Relaxed structures: Cd3SnS4

In Cd3SnS4, one S atom in 16 (next to 5 Cd and 1 Sn) was replaced by P, Se or Sb. All runs used one cell of 32 atoms, in which the atoms and the lattice relaxed.

Cd3SnS4 (P4/mmm), relaxed in HSE06:
{"group": "P4/mmm", "cell": {"a": 3.936, "c": 11.006}, "sites": [["Cd", "1b", 0, 0, 0.5], ["Cd", "2h", 0.5, 0.5, 0.256], ["S", "1c", 0.5, 0.5, 0], ["S", "1d", 0.5, 0.5, 0.5], ["S", "2g", 0, 0, 0.2579], ["Sn", "1a", 0, 0, 0]]}

Cd3SnS4 (P4/mmm), relaxed in HISS:
{"group": "P4/mmm", "cell": {"a": 3.923, "c": 10.969}, "sites": [["Cd", "1b", 0, 0, 0.5], ["Cd", "2h", 0.5, 0.5, 0.2563], ["S", "1c", 0.5, 0.5, 0], ["S", "1d", 0.5, 0.5, 0.5], ["S", "2g", 0, 0, 0.2581], ["Sn", "1a", 0, 0, 0]]}

P substituting for S (next to 5 Cd and 1 Sn) in Cd3SnS4 (P4/mmm), 1 in 16, relaxed in r2SCAN:
{"group": "I4mm", "cell": {"a": 7.832, "c": 22.088}, "sites": [["Cd", "2a", 0, 0, 0.2489], ["Cd", "2a", 0, 0, 0.751], ["Cd", "4b", 0, 0.5, 0.2497], ["Cd", "8c", 0.2441, 0.2441, 0.129], ["Cd", "8c", 0.2491, 0.2491, 0.872], ["P", "2a", 0, 0, 0.1266], ["S", "2a", 0, 0, 0.3708], ["S", "2a", 0, 0, 0.6256], ["S", "2a", 0, 0, 0.8734], ["S", "4b", 0, 0.5, 0.1277], ["S", "4b", 0, 0.5, 0.3717], ["S", "8c", 0.2474, 0.2474, 0.7512], ["S", "8c", 0.25, 0.25, 0.4977], ["Sn", "2a", 0, 0, 0.0059], ["Sn", "2a", 0, 0, 0.5011], ["Sn", "4b", 0, 0.5, 0.4995]]}

P substituting for S (next to 5 Cd and 1 Sn) in Cd3SnS4 (P4/mmm), 1 in 16, relaxed in PBEsol:
{"group": "I4mm", "cell": {"a": 7.755, "c": 21.806}, "sites": [["Cd", "2a", 0, 0, 0.2491], ["Cd", "2a", 0, 0, 0.751], ["Cd", "4b", 0, 0.5, 0.2495], ["Cd", "8c", 0.2446, 0.2446, 0.1284], ["Cd", "8c", 0.2495, 0.2495, 0.8722], ["P", "2a", 0, 0, 0.127], ["S", "2a", 0, 0, 0.3708], ["S", "2a", 0, 0, 0.6257], ["S", "2a", 0, 0, 0.8753], ["S", "4b", 0, 0.5, 0.1271], ["S", "4b", 0, 0.5, 0.372], ["S", "8c", 0.2469, 0.2469, 0.7512], ["S", "8c", 0.2498, 0.2498, 0.9979], ["Sn", "2a", 0, 0, 0.0049], ["Sn", "2a", 0, 0, 0.5007], ["Sn", "4b", 0, 0.5, 0.4997]]}

P substituting for S (next to 5 Cd and 1 Sn) in Cd3SnS4 (P4/mmm), 1 in 16, relaxed in HSE06:
{"group": "I4mm", "cell": {"a": 7.833, "c": 22.1}, "sites": [["Cd", "2a", 0, 0, 0.2492], ["Cd", "2a", 0, 0, 0.7512], ["Cd", "4b", 0, 0.5, 0.2496], ["Cd", "8c", 0.2438, 0.2438, 0.1294], ["Cd", "8c", 0.2491, 0.2491, 0.872], ["P", "2a", 0, 0, 0.1264], ["S", "2a", 0, 0, 0.3705], ["S", "2a", 0, 0, 0.6253], ["S", "2a", 0, 0, 0.8733], ["S", "4b", 0, 0.5, 0.1282], ["S", "4b", 0, 0.5, 0.3711], ["S", "8c", 0.2473, 0.2473, 0.7512], ["S", "8c", 0.2499, 0.2499, 0.9975], ["Sn", "2a", 0, 0, 0.006], ["Sn", "2a", 0, 0, 0.5014], ["Sn", "4b", 0, 0.5, 0.4993]]}

Se substituting for S (next to 5 Cd and 1 Sn) in Cd3SnS4 (P4/mmm), 1 in 16, relaxed in r2SCAN:
{"group": "I4mm", "cell": {"a": 7.878, "c": 22.119}, "sites": [["Cd", "2a", 0, 0, 0.2527], ["Cd", "2a", 0, 0, 0.7506], ["Cd", "4b", 0, 0.5, 0.25], ["Cd", "8c", 0.2464, 0.2464, 0.6282], ["Cd", "8c", 0.2498, 0.2498, 0.872], ["S", "2a", 0, 0, 0.3717], ["S", "2a", 0, 0, 0.6282], ["S", "2a", 0, 0, 0.8721], ["S", "4b", 0, 0.5, 0.1287], ["S", "4b", 0, 0.5, 0.3715], ["S", "8c", 0.2482, 0.2482, 0.7508], ["S", "8c", 0.2498, 0.2498, 0.499], ["Se", "2a", 0, 0, 0.1294], ["Sn", "2a", 0, 0, 0.4989], ["Sn", "2a", 0, 0, 0.997], ["Sn", "4b", 0, 0.5, 0.4996]]}

Se substituting for S (next to 5 Cd and 1 Sn) in Cd3SnS4 (P4/mmm), 1 in 16, relaxed in PBEsol:
{"group": "I4mm", "cell": {"a": 7.799, "c": 21.861}, "sites": [["Cd", "2a", 0, 0, 0.2528], ["Cd", "2a", 0, 0, 0.7505], ["Cd", "4b", 0, 0.5, 0.2499], ["Cd", "8c", 0.2463, 0.2463, 0.6278], ["Cd", "8c", 0.2498, 0.2498, 0.8723], ["S", "2a", 0, 0, 0.3717], ["S", "2a", 0, 0, 0.628], ["S", "2a", 0, 0, 0.8721], ["S", "4b", 0, 0.5, 0.1285], ["S", "4b", 0, 0.5, 0.3714], ["S", "8c", 0.2481, 0.2481, 0.7506], ["S", "8c", 0.2498, 0.2498, 0.4992], ["Se", "2a", 0, 0, 0.1294], ["Sn", "2a", 0, 0, 0.4992], ["Sn", "2a", 0, 0, 0.9973], ["Sn", "4b", 0, 0.5, 0.4998]]}

Se substituting for S (next to 5 Cd and 1 Sn) in Cd3SnS4 (P4/mmm), 1 in 16, relaxed in HSE06:
{"group": "I4mm", "cell": {"a": 7.889, "c": 22.097}, "sites": [["Cd", "2a", 0, 0, 0.2528], ["Cd", "2a", 0, 0, 0.7506], ["Cd", "4b", 0, 0.5, 0.2499], ["Cd", "8c", 0.2464, 0.2464, 0.6282], ["Cd", "8c", 0.2498, 0.2498, 0.872], ["S", "2a", 0, 0, 0.3708], ["S", "2a", 0, 0, 0.6282], ["S", "2a", 0, 0, 0.8722], ["S", "4b", 0, 0.5, 0.1291], ["S", "4b", 0, 0.5, 0.371], ["S", "8c", 0.2474, 0.2474, 0.7508], ["S", "8c", 0.2498, 0.2498, 0.4989], ["Se", "2a", 0, 0, 0.1304], ["Sn", "2a", 0, 0, 0.499], ["Sn", "2a", 0, 0, 0.997], ["Sn", "4b", 0, 0.5, 0.4995]]}

Sb substituting for S (next to 5 Cd and 1 Sn) in Cd3SnS4 (P4/mmm), 1 in 16, relaxed in r2SCAN:
32
Lattice="-0.0006 7.9527 0.0115 -7.8622 0.0006 0.0002 3.9305 3.9922 11.2248" pbc="T T T"
S -3.939 4.153 2.843
Cd -5.905 2.011 2.943
Cd -1.97 2.008 2.943
S -0.009 3.739 2.938
Cd -5.833 5.865 2.949
Cd -2.031 5.852 2.948
Sb -0.006 7.714 2.862
S -3.939 8.285 2.954
Cd -0.005 4 5.63
Cd -3.937 7.985 5.621
S -2.007 2.058 5.721
S 1.991 2.058 5.721
Cd -3.938 3.997 5.686
S -5.856 5.937 5.714
S -2.019 5.936 5.714
Cd -0.008 7.982 5.714
S -3.938 7.934 8.349
S -0.007 7.965 8.337
S -3.939 3.978 8.424
S -0.007 4.03 8.367
Cd -1.981 5.976 8.351
Cd 1.967 5.976 8.351
Cd -1.973 9.966 8.356
Cd 1.959 9.965 8.355
S -1.963 9.933 11.044
S 1.949 9.932 11.044
Sn -3.938 4.01 11.12
Sn -0.006 4.015 11.137
S -1.997 5.945 11.107
S 1.983 5.945 11.106
Sn -3.938 7.971 11.12
Sn -0.007 8.005 11.115

Sb substituting for S (next to 5 Cd and 1 Sn) in Cd3SnS4 (P4/mmm), 1 in 16, relaxed in PBEsol:
32
Lattice="0.0001 7.8519 0.0053 -7.7882 -0.0001 -0.0001 3.8943 3.9334 11.046" pbc="T T T"
S -0.006 3.742 2.839
S -3.9 4.031 2.782
Sb -0.006 7.649 2.845
Cd -5.838 1.983 2.863
Cd -1.962 1.983 2.862
Cd -5.769 5.783 2.856
Cd -2.031 5.782 2.856
S -3.9 8.093 2.852
Cd -0.005 3.95 5.523
Cd -3.899 7.871 5.519
S -5.81 2.028 5.595
S -1.991 2.028 5.595
Cd -3.9 3.938 5.585
S -5.798 5.855 5.603
S -2.001 5.854 5.603
Cd -0.005 7.88 5.645
S -0.006 3.961 8.212
Cd -1.962 5.894 8.222
Cd 1.951 5.894 8.222
S -3.9 7.846 8.2
S -0.006 7.867 8.211
Cd -1.95 9.827 8.225
Cd 1.939 9.827 8.225
S -3.9 3.919 8.301
S -1.944 9.825 10.92
S 1.932 9.825 10.921
Sn -3.9 3.934 10.961
Sn -0.006 3.949 10.996
S -1.969 5.891 10.954
S 1.957 5.892 10.955
Sn -3.9 7.865 10.994
Sn -0.006 7.869 10.974
